Cubic LiLaPtSn from first principles

This crystal was modelled from LiScPtSn (F-43m) by replacing Sc by La.

Method
r2SCAN: meta-GGA DFT (VASP), gave the structure
HSE06: hybrid DFT (VASP), at the r2SCAN geometry
PBEsol: plane-wave DFT (GPAW), relaxed for itself
PET-OMAD-S: machine-learned potential, relaxed for itself

Computing times, on virtual CPUs of a shared AMD EPYC server
Method | k-points | One run
r2SCAN (VASP) | 7×7×7 | not given
PBEsol (GPAW) | 7×7×7 | 4.2 min on 2 CPUs
rMS-RPBEl (VASP) | 7×7×7 | not given
HSE06 (VASP) | 4×4×4 | not given
sX-LDA (VASP) | 4×4×4 | not given
PET-OMAD-S | n/a | under 1 s on 1 CPU
One run is the wall time to compute the 4-atom cell from scratch, at fixed geometry with those k-points, plus any analysis of its bands, orbitals and charges, which differs between methods.

Spin-orbit coupling is left out of the properties listed below, though the crystal holds Pt.

Structure
The crystal is cubic (F-43m). Its primitive cell in fractional coordinates:
a, b, c = 4.909, 4.909, 4.909 Å; α, β, γ = 60°, 60°, 60°
Li 0 0 0
La 0.75 0.75 0.75
Sn 0.25 0.25 0.25
Pt 0.5 0.5 0.5

Stability
At 0 K, PBEsol finds no imaginary vibration at the zone centre, though PET-OMAD-S finds a vibration that is very soft or unstable.

Properties
Property | Method and value
Band gap (eV) | r2SCAN gives 0.78, HSE06 gives 0.90
Formation energy (eV/atom) | r2SCAN gives −0.920, PBEsol gives −0.847, PET-OMAD-S gives −0.860
Volume per atom (Å³) | r2SCAN gives 20.91, PBEsol gives 20.35, PET-OMAD-S gives 20.46
Bulk modulus (GPa) | PET-OMAD-S gives 86
Harmonic-mean electron mass (m_e) | r2SCAN gives 0.530
Harmonic-mean hole mass (m_e) | r2SCAN gives 0.22
Shear modulus (GPa) | PET-OMAD-S gives 22

In r2SCAN the gap is indirect; the valence edge is mainly La d and Pt p. sX-LDA typically makes a semiconductor's gap 0.5 eV too narrow. The hybrid sX-LDA in the program VASP disagrees on the band gap, giving 0.32 eV. MS2 in the program GPAW has no result, as it didn't converge within the allowed steps.